Relaxed structures: W2TiMoTe8

In W2TiMoTe8, one Ti atom in 4 was replaced by In, Sb or Bi. All runs used one cell of 48 atoms, in which the atoms and the lattice relaxed.

W2TiMoTe8 (Pmm2), relaxed in r2SCAN+rVV10:
{"group": "Pmm2", "cell": {"a": 3.574, "b": 14.034, "c": 6.232}, "sites": [["Mo", "1a", 0, 0, 0.3323], ["Te", "2g", 0, 0.1264, 0.666], ["Te", "2g", 0, 0.3761, 0.331], ["Te", "2h", 0.5, 0.127, 0.1666], ["Te", "2h", 0.5, 0.3674, 0.833], ["Ti", "1b", 0, 0.5, 0.6865], ["W", "1c", 0.5, 0, 0.8348], ["W", "1d", 0.5, 0.5, 0.1534]]}

W2TiMoTe8 (Pmm2), relaxed in rVV10:
{"group": "Pmm2", "cell": {"a": 3.629, "b": 14.063, "c": 6.332}, "sites": [["Mo", "1a", 0, 0, 0.3319], ["Te", "2g", 0, 0.1283, 0.6659], ["Te", "2g", 0, 0.3743, 0.3318], ["Te", "2h", 0.5, 0.129, 0.1665], ["Te", "2h", 0.5, 0.366, 0.8324], ["Ti", "1b", 0, 0.5, 0.686], ["W", "1c", 0.5, 0, 0.8352], ["W", "1d", 0.5, 0.5, 0.1537]]}

In substituting for Ti in W2TiMoTe8 (Pmm2), 1 in 4, relaxed in r2SCAN+rVV10:
{"group": "Amm2", "cell": {"a": 14.122, "b": 14.327, "c": 12.53}, "sites": [["In", "2b", 0.5, 0, 0.668], ["Mo", "2a", 0, 0, 0.3334], ["Mo", "2a", 0, 0, 0.8338], ["Mo", "4d", 0, 0.2499, 0.8336], ["Te", "4c", 0.1255, 0, 0.167], ["Te", "4c", 0.1256, 0, 0.667], ["Te", "4c", 0.3756, 0, 0.8549], ["Te", "4c", 0.3788, 0, 0.3372], ["Te", "8f", 0.1252, 0.2498, 0.6667], ["Te", "8f", 0.1259, 0.125, 0.4163], ["Te", "8f", 0.1259, 0.1251, 0.9169], ["Te", "8f", 0.3653, 0.1324, 0.5739], ["Te", "8f", 0.3679, 0.125, 0.086], ["Te", "8f", 0.3724, 0.2459, 0.8295], ["Ti", "2b", 0.5, 0, 0.1611], ["Ti", "4e", 0.5, 0.2488, 0.6559], ["W", "4d", 0, 0.1248, 0.5822], ["W", "4d", 0, 0.1249, 0.0826], ["W", "4e", 0.5, 0.134, 0.9274], ["W", "4e", 0.5, 0.135, 0.4156]]}

In substituting for Ti in W2TiMoTe8 (Pmm2), 1 in 4, relaxed in rVV10:
{"group": "Amm2", "cell": {"a": 14.179, "b": 14.564, "c": 12.714}, "sites": [["In", "2b", 0.5, 0, 0.6669], ["Mo", "2a", 0, 0, 0.3333], ["Mo", "2a", 0, 0, 0.8336], ["Mo", "4d", 0, 0.2498, 0.8339], ["Te", "4c", 0.1272, 0, 0.1669], ["Te", "4c", 0.1275, 0, 0.667], ["Te", "4c", 0.3745, 0, 0.8564], ["Te", "4c", 0.3776, 0, 0.3377], ["Te", "8f", 0.1266, 0.2498, 0.6666], ["Te", "8f", 0.1276, 0.1249, 0.416], ["Te", "8f", 0.1277, 0.125, 0.9166], ["Te", "8f", 0.3626, 0.1336, 0.5736], ["Te", "8f", 0.3658, 0.1243, 0.0871], ["Te", "8f", 0.3714, 0.2453, 0.8286], ["Ti", "2b", 0.5, 0, 0.1617], ["Ti", "4e", 0.5, 0.2492, 0.6533], ["W", "4d", 0, 0.1245, 0.582], ["W", "4d", 0, 0.1247, 0.0822], ["W", "4e", 0.5, 0.1343, 0.9292], ["W", "4e", 0.5, 0.1357, 0.4167]]}

Sb substituting for Ti in W2TiMoTe8 (Pmm2), 1 in 4, relaxed in r2SCAN+rVV10:
{"group": "Amm2", "cell": {"a": 14.119, "b": 14.398, "c": 12.485}, "sites": [["Mo", "2a", 0, 0, 0.3341], ["Mo", "2a", 0, 0, 0.8344], ["Mo", "4d", 0, 0.2498, 0.835], ["Sb", "2b", 0.5, 0, 0.6162], ["Te", "4c", 0.1255, 0, 0.1674], ["Te", "4c", 0.1256, 0, 0.6676], ["Te", "4c", 0.378, 0, 0.3388], ["Te", "4c", 0.3793, 0, 0.8485], ["Te", "8f", 0.1248, 0.2499, 0.1675], ["Te", "8f", 0.1258, 0.1249, 0.417], ["Te", "8f", 0.1262, 0.1248, 0.917], ["Te", "8f", 0.3588, 0.1402, 0.578], ["Te", "8f", 0.3673, 0.1219, 0.0867], ["Te", "8f", 0.3758, 0.2474, 0.8325], ["Ti", "2b", 0.5, 0, 0.1616], ["Ti", "4e", 0.5, 0.2469, 0.1544], ["W", "4d", 0, 0.1246, 0.5832], ["W", "4d", 0, 0.1246, 0.0829], ["W", "4e", 0.5, 0.1293, 0.928], ["W", "4e", 0.5, 0.1307, 0.4235]]}

Sb substituting for Ti in W2TiMoTe8 (Pmm2), 1 in 4, relaxed in rVV10:
{"group": "Amm2", "cell": {"a": 14.179, "b": 14.641, "c": 12.674}, "sites": [["Mo", "2a", 0, 0, 0.3336], ["Mo", "2a", 0, 0, 0.834], ["Mo", "4d", 0, 0.2498, 0.8349], ["Sb", "2b", 0.5, 0, 0.6169], ["Te", "4c", 0.1272, 0, 0.167], ["Te", "4c", 0.1275, 0, 0.6673], ["Te", "4c", 0.3773, 0, 0.34], ["Te", "4c", 0.3781, 0, 0.8503], ["Te", "8f", 0.1261, 0.2499, 0.1671], ["Te", "8f", 0.1275, 0.1248, 0.4164], ["Te", "8f", 0.1279, 0.1247, 0.9164], ["Te", "8f", 0.3559, 0.1413, 0.5781], ["Te", "8f", 0.3657, 0.1214, 0.0879], ["Te", "8f", 0.3744, 0.2471, 0.8317], ["Ti", "2b", 0.5, 0, 0.162], ["Ti", "4e", 0.5, 0.2477, 0.1528], ["W", "4d", 0, 0.1243, 0.5827], ["W", "4d", 0, 0.1244, 0.0823], ["W", "4e", 0.5, 0.1304, 0.9293], ["W", "4e", 0.5, 0.1319, 0.4252]]}

Bi substituting for Ti in W2TiMoTe8 (Pmm2), 1 in 4, relaxed in r2SCAN+rVV10:
{"group": "Amm2", "cell": {"a": 14.089, "b": 14.405, "c": 12.587}, "sites": [["Bi", "2b", 0.5, 0, 0.6674], ["Mo", "2a", 0, 0, 0.3334], ["Mo", "2a", 0, 0, 0.8338], ["Mo", "4d", 0, 0.2498, 0.8339], ["Te", "4c", 0.1254, 0, 0.167], ["Te", "4c", 0.1255, 0, 0.6669], ["Te", "4c", 0.3721, 0, 0.8579], ["Te", "4c", 0.3799, 0, 0.3372], ["Te", "8f", 0.1249, 0.2498, 0.6668], ["Te", "8f", 0.1257, 0.125, 0.917], ["Te", "8f", 0.1258, 0.125, 0.4163], ["Te", "8f", 0.3638, 0.1374, 0.5701], ["Te", "8f", 0.3674, 0.1241, 0.0882], ["Te", "8f", 0.3741, 0.243, 0.8286], ["Ti", "2b", 0.5, 0, 0.1598], ["Ti", "4e", 0.5, 0.2481, 0.1554], ["W", "4d", 0, 0.1247, 0.5822], ["W", "4d", 0, 0.1248, 0.0827], ["W", "4e", 0.5, 0.1296, 0.9294], ["W", "4e", 0.5, 0.1362, 0.4162]]}

Bi substituting for Ti in W2TiMoTe8 (Pmm2), 1 in 4, relaxed in rVV10:
{"group": "Amm2", "cell": {"a": 14.208, "b": 14.667, "c": 12.673}, "sites": [["Bi", "2b", 0.5, 0, 0.636], ["Mo", "2a", 0, 0, 0.3331], ["Mo", "2a", 0, 0, 0.8336], ["Mo", "4d", 0, 0.2497, 0.8346], ["Te", "4c", 0.127, 0, 0.1666], ["Te", "4c", 0.1272, 0, 0.6668], ["Te", "4c", 0.3756, 0, 0.8541], ["Te", "4c", 0.3788, 0, 0.3419], ["Te", "8f", 0.1257, 0.2499, 0.1666], ["Te", "8f", 0.1271, 0.1248, 0.4159], ["Te", "8f", 0.1276, 0.1248, 0.9162], ["Te", "8f", 0.3548, 0.1435, 0.5754], ["Te", "8f", 0.3661, 0.121, 0.0881], ["Te", "8f", 0.3742, 0.2463, 0.8297], ["Ti", "2b", 0.5, 0, 0.1632], ["Ti", "4e", 0.5, 0.2485, 0.1506], ["W", "4d", 0, 0.1243, 0.0821], ["W", "4d", 0, 0.1243, 0.5822], ["W", "4e", 0.5, 0.132, 0.929], ["W", "4e", 0.5, 0.1348, 0.4254]]}
